Ta2V2CN (Pm)

The starting structure is that of Ta2N (P-3m1), with half of the Ta replaced by V and half of the N replaced by C in one ordered arrangement.

The geometry is from r2SCAN (our DFT code, 500 eV cutoff) under symmetry constraints. Values from PBEsol (our DFT code) follow a separate relaxation.

Computing times, on virtual CPUs of a shared AMD EPYC server
Method | k-points | One run
r2SCAN (our DFT code) | 8×12×7 | 83 s on 1 CPU
PBEsol (our DFT code) | 8×12×7 | 51 s on 1 CPU
SCAN (VASP) | 8×12×7 | not given
HSE06 (our DFT code) | 7×10×6 | 73 s on 4 CPUs
PBEsol+DMFT (w2dynamics) | 12×8×8 | not given
One run is the wall time to compute the 6-atom cell from scratch, at fixed geometry with those k-points, plus any analysis of its bands, orbitals and charges, which differs between methods. DMFT's k-points and times are for primitive cells, which can have fewer atoms, and one run covers its bands and all the iterations of its loop.

The formation energy's elemental references include diamond-cubic C. The plasma energy is the unscreened one, from the bands' slopes on the Fermi surface, which was sampled on a fine grid of its own, and not on the k-mesh. It is not the plasmon's energy, which is shifted by transitions between bands. Among metals that have been measured, Drude fits to optical data mostly come within 10% of such values for simple and noble metals. They are up to about 40% lower for transition metals and their compounds, and lower still for strongly correlated ones. The mean over directions is a root mean square. Spin-orbit coupling can matter with Ta: in tests on metals with 5d elements, it lowered the plasma energy by 5% typically and 17% at most. The resistivity is only the part that phonons cause in a perfect, ordered crystal, by the Boltzmann equation with harmonic phonons and no thermal expansion. In tests, half of 74 compounds measured 1.1 to 2 times r2SCAN's value, or 1.2 to 2.1 times PBEsol's, in part from their defects. A quarter measured more, carbides often several times as much, and a few about a third less than was computed. Spin-orbit coupling is left out, and can matter with Ta: in tests with Ta, W, Re, Ir and Pt, leaving it out put the resistivity 4 to 36% low. The mean over directions is the inverse of the mean conductivity, and is near a polycrystal's value.

Property | r2SCAN | PBEsol
Formation energy (eV/atom) | −0.794 | −0.777
Volume per atom (Å³) | 12.16 | 11.98
Resistivity from phonons at 300 K (mean over directions), in μΩ cm | 23.2 | 19.9
Drude plasma energy (mean over directions), in eV | 4.54 | 4.32

It has no band gap in r2SCAN, and the states at the Fermi level are mainly V d and Ta d. It has none in HSE06 either. Dynamical mean-field theory (PBEsol+DMFT in w2dynamics; U = 5.8 eV and J = 0.64 eV on V d; a static U of 6 eV on N p) describes the paramagnet at 600 K. Such results depend on U and J, and some true Mott insulators stay metals. The paramagnet is a Fermi liquid. It has a mass enhancement of 1.2 and no large unscreened d moment.

At 0 K, r2SCAN finds no imaginary vibration in a supercell of 144 atoms.

The crystal is monoclinic (Pm). Its primitive cell in extended XYZ format, in Å:
6
Lattice="4.6701 0 0.004 0 3.0041 0 0.0044 0 5.1996" pbc="T T T"
C 0.086 0 5.199
N 0.069 1.502 2.602
V 1.147 1.502 4.319
V 1.136 0 1.737
Ta 3.463 0 3.478
Ta 3.456 1.502 0.871